Relaxed structures: Ta3WC4

A uniaxial stress strained Ta3WC4 along [100]. Positive strain is tensile. Indices refer to the conventional cell of the ordered crystal (C2/c). On the cubic axes of the simpler crystal in which Ta and W aren't told apart, [100] is of the type <211>. The atoms and the rest of the lattice relaxed, so that the only stress is the imposed one.

Ta3WC4 (C2/c), relaxed in LDA (VASP):
{"group": "C2/c", "cell": {"a": 10.763, "b": 6.237, "c": 5.388, "beta": 109.49}, "sites": [["C", "8f", 0.1239, 0.3745, 0.9973], ["C", "8f", 0.1249, 0.1259, 0.5023], ["Ta", "4e", 0, 0.371, 0.25], ["Ta", "8f", 0.2479, 0.1245, 0.2454], ["W", "4e", 0, 0.1188, 0.75]]}

Ta3WC4 (C2/c), -0.8% uniaxial strain along [100], relaxed in LDA (VASP):
{"group": "C2/c", "cell": {"a": 10.676, "b": 6.248, "c": 5.4, "beta": 109.44}, "sites": [["C", "8f", 0.1239, 0.3745, 0.9973], ["C", "8f", 0.1249, 0.1259, 0.5024], ["Ta", "4e", 0, 0.371, 0.25], ["Ta", "8f", 0.2477, 0.1244, 0.2453], ["W", "4e", 0, 0.1191, 0.75]]}

Ta3WC4 (C2/c), +0.8% uniaxial strain along [100], relaxed in LDA (VASP):
{"group": "C2/c", "cell": {"a": 10.848, "b": 6.228, "c": 5.375, "beta": 109.55}, "sites": [["C", "8f", 0.1238, 0.3744, 0.9974], ["C", "8f", 0.1249, 0.1257, 0.5021], ["Ta", "4e", 0, 0.371, 0.25], ["Ta", "8f", 0.248, 0.1247, 0.2454], ["W", "4e", 0, 0.1187, 0.75]]}

Ta3WC4 (C2/c), +1.6% uniaxial strain along [100], relaxed in LDA (VASP):
{"group": "C2/c", "cell": {"a": 10.935, "b": 6.219, "c": 5.364, "beta": 109.57}, "sites": [["C", "8f", 0.1237, 0.3742, 0.9973], ["C", "8f", 0.125, 0.1257, 0.5021], ["Ta", "4e", 0, 0.3708, 0.25], ["Ta", "8f", 0.2484, 0.1248, 0.2458], ["W", "4e", 0, 0.1186, 0.75]]}

Ta3WC4 (C2/c), +1.6% uniaxial strain along [100], other dimensions held, relaxed in LDA (VASP):
{"group": "C2/c", "cell": {"a": 10.935, "b": 6.237, "c": 5.397, "beta": 109.78}, "sites": [["C", "8f", 0.1237, 0.3742, 0.9973], ["C", "8f", 0.125, 0.1257, 0.5022], ["Ta", "4e", 0, 0.3709, 0.25], ["Ta", "8f", 0.2482, 0.125, 0.2454], ["W", "4e", 0, 0.1175, 0.75]]}
